Relaxed structures: KICl2

In KICl2, every K atom was replaced by Na or Rb. Each began in the structure of KICl2, and the atoms and the lattice relaxed within its symmetry.

KICl2 (P63/mmc), relaxed in HSE06 (our DFT code):
{"group": "P6_3/mmc", "cell": {"a": 5.043, "c": 15.578}, "sites": [["Cl", "4f", "1/3", "2/3", 0.0861], ["I", "2c", "1/3", "2/3", 0.25], ["K", "2a", 0, 0, 0]]}

KICl2 (P63/mmc), relaxed in LDA (GPAW):
{"group": "P6_3/mmc", "cell": {"a": 4.725, "c": 15.243}, "sites": [["Cl", "4f", "1/3", "2/3", 0.0831], ["I", "2c", "1/3", "2/3", 0.25], ["K", "2a", 0, 0, 0]]}

KICl2 (P63/mmc), relaxed in r2SCAN+SOC (our DFT code):
{"group": "P6_3/mmc", "cell": {"a": 4.959, "c": 15.674}, "sites": [["Cl", "4f", "1/3", "2/3", 0.0852], ["I", "2c", "1/3", "2/3", 0.25], ["K", "2a", 0, 0, 0]]}

NaICl2 (P63/mmc), relaxed in r2SCAN+SOC (our DFT code):
{"group": "P6_3/mmc", "cell": {"a": 4.347, "c": 15.666}, "sites": [["Cl", "4f", "1/3", "2/3", 0.0848], ["I", "2c", "1/3", "2/3", 0.25], ["Na", "2a", 0, 0, 0]]}

RbICl2 (P63/mmc), relaxed in LDA (GPAW):
{"group": "P6_3/mmc", "cell": {"a": 5.089, "c": 14.898}, "sites": [["Cl", "4f", "1/3", "2/3", 0.0792], ["I", "2c", "1/3", "2/3", 0.25], ["Rb", "2a", 0, 0, 0]]}

RbICl2 (P63/mmc), relaxed in r2SCAN+SOC (our DFT code):
{"group": "P6_3/mmc", "cell": {"a": 5.3, "c": 15.476}, "sites": [["Cl", "4f", "1/3", "2/3", 0.0832], ["I", "2c", "1/3", "2/3", 0.25], ["Rb", "2a", 0, 0, 0]]}

RbICl2 (P63/mmc), held on the lattice of KICl2, relaxed in HSE06 (our DFT code):
{"group": "P6_3/mmc", "cell": {"a": 5.044, "c": 15.577}, "sites": [["Cl", "4f", "1/3", "2/3", 0.0873], ["I", "2c", "1/3", "2/3", 0.25], ["Rb", "2a", 0, 0, 0]]}

RbICl2 (P63/mmc), held on the lattice of KICl2, relaxed in PBEsol (our DFT code):
{"group": "P6_3/mmc", "cell": {"a": 4.994, "c": 15.256}, "sites": [["Cl", "4f", "1/3", "2/3", 0.0837], ["I", "2c", "1/3", "2/3", 0.25], ["Rb", "2a", 0, 0, 0]]}

RbICl2 (P63/mmc), held on the lattice of KICl2, relaxed in r2SCAN (our DFT code):
{"group": "P6_3/mmc", "cell": {"a": 4.978, "c": 15.567}, "sites": [["Cl", "4f", "1/3", "2/3", 0.0862], ["I", "2c", "1/3", "2/3", 0.25], ["Rb", "2a", 0, 0, 0]]}

RbICl2 (P63/mmc), held on the lattice of KICl2, relaxed in r2SCAN+SOC (our DFT code):
{"group": "P6_3/mmc", "cell": {"a": 4.961, "c": 15.663}, "sites": [["Cl", "4f", "1/3", "2/3", 0.0867], ["I", "2c", "1/3", "2/3", 0.25], ["Rb", "2a", 0, 0, 0]]}
